Relaxed structures: GaAlN2

In GaAlN2, every Ga atom was replaced by B or In. Each began in the structure of GaAlN2, and the atoms and the lattice relaxed within its symmetry.

BAlN2 (P3m1), relaxed in PBEsol (VASP):
{"group": "P3m1", "cell": {"a": 2.839, "c": 14.04}, "sites": [["Al", "1a", 0, 0, 0.1664], ["Al", "1c", "2/3", "1/3", 0.3521], ["Al", "1c", "2/3", "1/3", 0.9809], ["B", "1a", 0, 0, 0.5241], ["B", "1a", 0, 0, 0.8204], ["B", "1c", "2/3", "1/3", 0.6721], ["N", "1a", 0, 0, 0.2987], ["N", "1a", 0, 0, 0.6345], ["N", "1a", 0, 0, 0.9285], ["N", "1c", "2/3", "1/3", 0.113], ["N", "1c", "2/3", "1/3", 0.487], ["N", "1c", "2/3", "1/3", 0.7823]]}

InAlN2 (P3m1), held on the lattice of GaAlN2, relaxed in PBEsol (VASP):
{"group": "P3m1", "cell": {"a": 3.147, "c": 15.267}, "sites": [["Al", "1a", 0, 0, 0.1663], ["Al", "1c", "2/3", "1/3", 0.0194], ["Al", "1c", "2/3", "1/3", 0.3128], ["In", "1a", 0, 0, 0.4826], ["In", "1a", 0, 0, 0.855], ["In", "1c", "2/3", "1/3", 0.6685], ["N", "1a", 0, 0, 0.2835], ["N", "1a", 0, 0, 0.6148], ["N", "1a", 0, 0, 0.9901], ["N", "1c", "2/3", "1/3", 0.1367], ["N", "1c", "2/3", "1/3", 0.4295], ["N", "1c", "2/3", "1/3", 0.8008]]}
